Relaxed structures: GaP

In GaP, one Ga atom in 16 was replaced by Ca, Sc or Ta. All runs used one cell of 32 atoms, in which the atoms and the lattice relaxed.

Ca substituting for Ga in GaP (F-43m), 1 in 16, relaxed in r2SCAN:
{"group": "I-43m", "cell": {"a": 11.015}, "sites": [["Ca", "2a", 0, 0, 0], ["Ga", "6b", 0, 0, 0.5], ["Ga", "24g", 0.0017, 0.2536, 0.2536], ["P", "8c", 0.1408, 0.1408, 0.1408], ["P", "24g", 0.1224, 0.1224, 0.6257]]}

Ca substituting for Ga in GaP (F-43m), 1 in 16, relaxed in PBEsol:
{"group": "I-43m", "cell": {"a": 10.983}, "sites": [["Ca", "2a", 0, 0, 0], ["Ga", "6b", 0, 0, 0.5], ["Ga", "24g", 0.0014, 0.2536, 0.2536], ["P", "8c", 0.1406, 0.1406, 0.1406], ["P", "24g", 0.1225, 0.1225, 0.6257]]}

Sc substituting for Ga in GaP (F-43m), 1 in 16, relaxed in r2SCAN:
{"group": "I-43m", "cell": {"a": 10.969}, "sites": [["Ga", "6b", 0, 0, 0.5], ["Ga", "24g", 0.0005, 0.2525, 0.2525], ["P", "8c", 0.1327, 0.1327, 0.1327], ["P", "24g", 0.1237, 0.1237, 0.6252], ["Sc", "2a", 0, 0, 0]]}

Sc substituting for Ga in GaP (F-43m), 1 in 16, relaxed in PBEsol:
{"group": "I-43m", "cell": {"a": 10.939}, "sites": [["Ga", "6b", 0, 0, 0.5], ["Ga", "24g", 0.0003, 0.2525, 0.2525], ["P", "8c", 0.1324, 0.1324, 0.1324], ["P", "24g", 0.1237, 0.1237, 0.6252], ["Sc", "2a", 0, 0, 0]]}

Ta substituting for Ga in GaP (F-43m), 1 in 16, spin-polarized, relaxed in r2SCAN:
{"group": "I-43m", "cell": {"a": 10.943}, "sites": [["Ga", "6b", 0, 0, 0.5], ["Ga", "24g", 0, 0.2518, 0.7482], ["P", "8c", 0.1281, 0.1281, 0.1281], ["P", "24g", 0.1243, 0.1243, 0.6251], ["Ta", "2a", 0, 0, 0]]}

Ta substituting for Ga in GaP (F-43m), 1 in 16, spin-polarized, relaxed in PBEsol:
{"group": "I-43m", "cell": {"a": 10.912}, "sites": [["Ga", "6b", 0, 0, 0.5], ["Ga", "24g", 0.0003, 0.2517, 0.7483], ["P", "8c", 0.1273, 0.1273, 0.1273], ["P", "24g", 0.1243, 0.1243, 0.625], ["Ta", "2a", 0, 0, 0]]}
